Relaxed structures: BaZrS3

Films of BaZrS3 with (100) faces were cut to different thicknesses. Each has the bulk's composition, and bare surfaces. Indices refer to the conventional cell of the ordered crystal (Pnma). The in-plane lattice was held at the bulk's, and all atoms relaxed.

BaZrS3 (Pnma), relaxed in r2SCAN (VASP):
{"group": "Pnma", "cell": {"a": 7.129, "b": 10.026, "c": 7.035}, "sites": [["Ba", "4c", 0.0469, 0.25, 0.0101], ["S", "4c", 0.0059, 0.75, 0.4369], ["S", "8d", 0.2113, 0.533, 0.7887], ["Zr", "4b", 0, 0, 0.5]]}

BaZrS3 (Pnma), relaxed in PBEsol (Quantum ESPRESSO):
{"group": "Pnma", "cell": {"a": 7.08, "b": 9.92, "c": 6.932}, "sites": [["Ba", "4c", 0.0534, 0.25, 0.0122], ["S", "4c", 0.0054, 0.75, 0.435], ["S", "8d", 0.2088, 0.5341, 0.7916], ["Zr", "4b", 0, 0, 0.5]]}

The (100) surface of BaZrS3 (Pnma), 3.5 Å film, relaxed in r2SCAN (VASP):
10
Lattice="10.026 0 0 0 7.0355 0 0 0 15.9416" pbc="T T F"
S 5.295 5.647 6.871
S 9.745 5.647 6.871
Ba 2.507 6.908 7.491
S 2.507 3.701 7.601
Zr 0 3.518 7.971
Zr 5.013 3.518 7.971
S 7.52 3.335 8.34
Ba 7.52 0.127 8.451
S 0.281 1.388 9.071
S 4.732 1.388 9.071

The (100) surface of BaZrS3 (Pnma), 7.1 Å film, relaxed in r2SCAN (VASP):
20
Lattice="10.026 0 0 0 7.0355 0 0 0 19.481" pbc="T T F"
S 0 5.711 6.594
S 5.013 5.711 6.594
S 2.507 3.255 7.857
S 7.52 3.255 7.857
Zr 0 3.838 8
Zr 5.013 3.838 8
Ba 2.507 6.831 8.211
Ba 7.52 6.831 8.211
S 0 1.472 9.385
S 5.013 1.472 9.385
S 0 4.99 10.096
S 5.013 4.99 10.096
Ba 2.507 3.313 11.27
Ba 7.52 3.313 11.27
Zr 0 0.32 11.481
Zr 5.013 0.32 11.481
S 2.507 6.772 11.624
S 7.52 6.772 11.624
S 0 2.193 12.887
S 5.013 2.193 12.887

The (100) surface of BaZrS3 (Pnma), 10.6 Å film, relaxed in r2SCAN (VASP):
30
Lattice="10.026 0 0 0 7.0355 0 0 0 23.0204" pbc="T T F"
S 5.15 5.652 6.611
S 9.889 5.652 6.611
S 7.52 3.014 7.565
S 2.507 3.525 7.832
Ba 2.507 6.827 7.936
Zr 5.122 3.743 7.971
Zr 9.917 3.743 7.971
Ba 7.52 6.981 8.293
S 0.196 1.423 9.405
S 4.817 1.423 9.405
S 5.362 4.926 10.086
S 9.677 4.926 10.086
Ba 2.507 3.363 11.017
S 2.507 6.608 11.411
Zr 0 0 11.51
Zr 5.013 0 11.51
S 7.52 0.428 11.609
Ba 7.52 3.672 12.003
S 0.349 2.11 12.935
S 4.664 2.11 12.935
S 5.209 5.613 13.615
S 9.83 5.613 13.615
Ba 2.507 0.054 14.727
Zr 0.109 3.292 15.049
Zr 4.904 3.292 15.049
Ba 7.52 0.209 15.085
S 7.52 3.51 15.188
S 2.507 4.021 15.455
S 0.137 1.383 16.409
S 4.876 1.383 16.409

The (100) surface of BaZrS3 (Pnma), 10.6 Å film, relaxed in PBEsol (Quantum ESPRESSO):
30
Lattice="9.9203 0 0 0 6.9326 0 0 0 23.0204" pbc="T T F"
S 5.097 5.603 6.675
S 9.783 5.603 6.675
S 7.44 2.959 7.575
S 2.48 3.465 7.853
Zr 5.068 3.67 7.997
Zr 9.813 3.67 7.997
Ba 2.48 6.705 7.995
Ba 7.44 6.866 8.36
S 0.197 1.406 9.42
S 4.763 1.406 9.42
S 5.31 4.844 10.101
S 9.57 4.844 10.101
Ba 2.48 3.302 11.001
S 2.48 6.503 11.404
Zr 0 0 11.51
Zr 4.96 0 11.51
S 7.44 0.429 11.616
Ba 7.44 3.631 12.02
S 0.35 2.088 12.919
S 4.61 2.088 12.919
S 5.157 5.526 13.601
S 9.723 5.526 13.601
Ba 2.48 0.066 14.66
Ba 7.44 0.228 15.025
Zr 0.108 3.263 15.023
Zr 4.852 3.263 15.023
S 7.44 3.468 15.167
S 2.48 3.974 15.445
S 0.137 1.33 16.346
S 4.823 1.33 16.346

The (100) surface of BaZrS3 (Pnma), 14.2 Å film, relaxed in r2SCAN (VASP):
40
Lattice="10.026 0 0 0 7.0355 0 0 0 26.5597" pbc="T T F"
S 5.149 5.664 6.57
S 9.89 5.664 6.57
S 7.52 3.041 7.661
S 2.507 3.548 7.853
Ba 2.507 6.791 7.91
Zr 5.108 3.791 7.98
Zr 9.931 3.791 7.98
Ba 7.52 6.962 8.25
S 0.231 1.436 9.362
S 4.782 1.436 9.362
S 5.314 4.954 10.082
S 9.725 4.954 10.082
Ba 2.507 3.379 11.091
Zr 0.005 0.157 11.453
Zr 5.008 0.157 11.453
S 7.52 0.373 11.482
S 2.507 6.567 11.468
Ba 7.52 3.558 11.902
S 0.322 2.064 12.987
S 4.691 2.064 12.987
S 5.335 5.582 13.572
S 9.704 5.582 13.572
Ba 2.507 0.04 14.658
S 7.52 3.05 15.091
Zr 5.018 3.675 15.106
Zr 10.021 3.675 15.106
S 2.507 3.891 15.077
Ba 7.52 6.897 15.468
S 0.301 1.437 16.478
S 4.712 1.437 16.478
S 5.244 4.954 17.198
S 9.795 4.954 17.198
Ba 2.507 3.444 18.31
Zr 0.095 0.273 18.58
Zr 4.918 0.273 18.58
Ba 7.52 3.274 18.649
S 7.52 0.03 18.707
S 2.507 6.559 18.899
S 0.136 2.147 19.989
S 4.877 2.147 19.989

The (100) surface of BaZrS3 (Pnma), 14.2 Å film, relaxed in PBEsol (Quantum ESPRESSO):
40
Lattice="9.9203 0 0 0 6.9326 0 0 0 26.5597" pbc="T T F"
S 5.092 5.615 6.647
S 9.788 5.615 6.647
S 7.44 2.991 7.701
S 2.48 3.484 7.891
Zr 5.053 3.722 8.025
Zr 9.827 3.722 8.025
Ba 2.48 6.675 7.993
Ba 7.44 6.848 8.329
S 0.229 1.422 9.391
S 4.731 1.422 9.391
S 5.257 4.877 10.119
S 9.624 4.877 10.119
Ba 2.48 3.31 11.076
Zr 0.006 0.152 11.475
Zr 4.954 0.152 11.475
S 7.44 0.362 11.505
S 2.48 6.454 11.482
Ba 7.44 3.514 11.933
S 0.327 2.057 12.987
S 4.634 2.057 12.987
S 5.287 5.524 13.573
S 9.594 5.524 13.573
Ba 2.48 0.047 14.627
S 7.44 2.987 15.078
Zr 4.966 3.619 15.085
Zr 9.915 3.619 15.085
S 2.48 3.828 15.054
Ba 7.44 6.777 15.484
S 0.296 1.41 16.441
S 4.664 1.41 16.441
S 5.189 4.888 17.169
S 9.691 4.888 17.169
Ba 2.48 3.382 18.231
Zr 0.093 0.255 18.535
Zr 4.867 0.255 18.535
Ba 7.44 3.208 18.567
S 7.44 0.018 18.669
S 2.48 6.457 18.859
S 0.132 2.149 19.913
S 4.828 2.149 19.913
